Relaxed structures: Ge

The amount of Sb in Ge was varied, by putting it in place of one Ge atom in cells of 32, 16 and 8 atoms. In each cell the atoms and the lattice relaxed.

Ge (Ia-3), relaxed in AM05 (VASP):
{"group": "Ia-3", "cell": {"a": 6.968}, "sites": [["Ge", "16c", 0.148, 0.148, 0.148]]}

Ge (Ia-3), relaxed in SCAN (VASP):
{"group": "Ia-3", "cell": {"a": 6.972}, "sites": [["Ge", "16c", 0.1489, 0.1489, 0.1489]]}

Sb substituting for Ge in Ge (Ia-3), 3.12% Sb, relaxed in PBEsol (GPAW):
{"group": "R3", "cell": {"a": 9.904, "c": 24.107}, "sites": [["Ge", "3a", 0, 0, 0.0779], ["Ge", "3a", 0, 0, 0.1805], ["Ge", "3a", 0, 0, 0.4285], ["Ge", "3a", 0, 0, 0.5706], ["Ge", "3a", 0, 0, 0.6732], ["Ge", "3a", 0, 0, 0.8259], ["Ge", "3a", 0, 0, 0.9281], ["Ge", "9b", 0.0227, 0.261, 0.6905], ["Ge", "9b", 0.0252, 0.2632, 0.9406], ["Ge", "9b", 0.0321, 0.2654, 0.4414], ["Ge", "9b", 0.034, 0.2674, 0.1915], ["Ge", "9b", 0.0836, 0.7047, 0.9753], ["Ge", "9b", 0.0971, 0.6934, 0.2243], ["Ge", "9b", 0.1011, 0.6973, 0.4752], ["Ge", "9b", 0.1091, 0.7093, 0.7271], ["Sb", "3a", 0, 0, 0.3176]]}

Sb substituting for Ge in Ge (Ia-3), 6.25% Sb, relaxed in PBEsol (GPAW):
{"group": "R3", "cell": {"a": 9.983, "c": 12.079}, "sites": [["Ge", "3a", 0, 0, 0.1357], ["Ge", "3a", 0, 0, 0.6451], ["Ge", "3a", 0, 0, 0.8502], ["Ge", "9b", 0.022, 0.7602, 0.1194], ["Ge", "9b", 0.0279, 0.7648, 0.6178], ["Ge", "9b", 0.0891, 0.3801, 0.0518], ["Ge", "9b", 0.1058, 0.4024, 0.5484], ["Sb", "3a", 0, 0, 0.3569]]}

Sb substituting for Ge in Ge (Ia-3), 12.5% Sb, relaxed in PBEsol (GPAW):
{"group": "R3", "cell": {"a": 10.128, "c": 5.991}, "sites": [["Ge", "3a", 0, 0, 0.254], ["Ge", "9b", 0.0124, 0.2551, 0.255], ["Ge", "9b", 0.0989, 0.721, 0.3958], ["Sb", "3a", 0, 0, 0.7937]]}

Sb substituting for Ge in Ge (Ia-3), 12.5% Sb, relaxed in AM05 (VASP):
{"group": "R3", "cell": {"a": 10.166, "c": 6.009}, "sites": [["Ge", "3a", 0, 0, 0.2521], ["Ge", "9b", 0.0135, 0.2557, 0.256], ["Ge", "9b", 0.0987, 0.7206, 0.3955], ["Sb", "3a", 0, 0, 0.7936]]}

Sb substituting for Ge in Ge (Ia-3), 12.5% Sb, relaxed in SCAN (VASP):
{"group": "R3", "cell": {"a": 10.268, "c": 5.95}, "sites": [["Ge", "3a", 0, 0, 0.2415], ["Ge", "9b", 0.0246, 0.2613, 0.2593], ["Ge", "9b", 0.0969, 0.7155, 0.4019], ["Sb", "3a", 0, 0, 0.7748]]}
